Computed properties of MgCdHF3 (Cmcm)

This crystal was modelled from MgZnHF3 (Cmcm; itself made from MgF2 by substitution) by replacing Zn by Cd.

The geometry is from PBEsol (GPAW, 600 eV cutoff) under symmetry constraints. Single-point runs followed with the hybrid HSE03 (VASP). Values from the machine-learned potential SevenNet-0 follow a separate relaxation.

Computing times, on virtual CPUs of a shared server
Method | k-points | One run
PBEsol (GPAW) | 6×6×4 | 4 min on 2 CPUs
HSE03 (VASP) | 3×3×2 | not given
SevenNet-0 | n/a | under 1 s on 1 CPU
One run is the wall time to compute the 12-atom cell from scratch, at fixed geometry with those k-points, plus any analysis of its bands, orbitals and charges, which differs between methods.

In PBEsol, the conduction edge lies off the points of symmetry and was only roughly located, which at times puts the electron mass 10% or more off.

The crystal is orthorhombic (Cmcm). Its primitive cell in extended XYZ format, in Å:
12
Lattice="3.4635 -3.242 0 3.4635 3.242 0 0 0 6.6574" pbc="T T T"
H 3.463 -2.019 1.664
H 3.463 2.019 4.993
F 4.992 0 0
F 1.935 0 0
F 3.463 2.04 1.664
F 4.992 0 3.329
F 3.463 -2.04 4.993
F 1.935 0 3.329
Mg 0 0 0
Mg 0 0 3.329
Cd 3.463 -0.239 1.664
Cd 3.463 0.239 4.993

Mg has 4 F at 1.94 to 2.05 and 2 H at 2.07 Å; Cd has 5 F at 2.27 to 2.28 and 1 H at 1.78 Å.

Property | Method and value
Band gap (eV) | PBEsol gives 4.17, HSE03 gives 5.74
Formation energy (eV/atom) | PBEsol gives −2.085, SevenNet-0 gives −2.010
Volume per atom (Å³) | PBEsol gives 12.46, SevenNet-0 gives 13.60
Bulk modulus (GPa) | SevenNet-0 gives 64
Harmonic-mean electron mass (m_e) | PBEsol gives 1.030

In PBEsol the gap is indirect; the valence edge is mainly F p, Cd d and H s.

At 0 K, SevenNet-0 finds no imaginary vibration in a supercell of 48 atoms.